Crystal record: Cs2Rb2AuI2Br (Cmmm)

Cs2Rb2AuI2Br was built from Cs4AuBr3 (Cmmm) by replacing 50% of the Cs by Rb in an ordered pattern, then replacing 66.7% of the Br by I in an ordered pattern.

Method
We optimised the atoms and lattice with plane-wave r2SCAN in our DFT code, keeping the symmetry. We then ran G0W0@r2SCAN (VASP) on the result.

Computing times, on virtual CPUs of a shared AMD EPYC server
Method | k-points | One run
r2SCAN (our DFT code) | 4×4×6 | 94 s on 1 CPU
HSE06 (VASP) | 2×2×3 | not given
G0W0@r2SCAN (VASP) | 2×2×4 | not given
evGW@r2SCAN (VASP) | 2×2×2 | not given
One run is the wall time to compute the 8-atom cell from scratch, at fixed geometry with those k-points, plus any analysis of its bands, orbitals and charges, which differs between methods.

The G0W0@r2SCAN gap is rough, as its basis and k-mesh aren't fully converged. Spin-orbit coupling is left out of the properties listed below, though the crystal holds I. The formation energy's elemental references include the Br2 molecule and the I2 molecule.

Structure
The crystal is orthorhombic (Cmmm). Its primitive cell in JSON:
{"lattice_angstrom": [[5.1924, -7.5067, 0.0], [5.1924, 7.5067, 0.0], [0.0, 0.0, 5.1838]], "species": ["Br", "I", "I", "Cs", "Cs", "Rb", "Rb", "Au"], "fractional": [[0.0, 0.0, 0.5], [0.0, 0.5, 0.0], [0.5, 0.0, 0.0], [0.2509, 0.2509, 0.0], [0.7491, 0.7491, 0.0], [0.7542, 0.2458, 0.5], [0.2458, 0.7542, 0.5], [0.5, 0.5, 0.5]]}

Properties
Property | Method and value
Band gap (eV) | r2SCAN gives 3.61, G0W0@r2SCAN gives 5.50
Formation energy (eV/atom) | r2SCAN gives −1.515
Volume per atom (Å³) | r2SCAN gives 50.51

In r2SCAN the gap is indirect; the valence edge is mainly Au s; the conduction edge is mainly Rb s and Cs d. evGW@r2SCAN tends to overestimate gaps. The self-consistent evGW@r2SCAN in the program VASP gives a band gap of 6.08 eV. Local-orbital WC in the program SIESTA disagrees on the volume per atom, giving 46.04 Å³.

Stability
At 0 K, r2SCAN finds a vibration that is very soft or unstable, though local-orbital WC in the program SIESTA finds no imaginary vibration at the zone centre. Its r2SCAN energy of mixing from Cs2Rb2AuBr3 and Cs2Rb2AuI3 in the Cmmm structure is +6 meV/atom.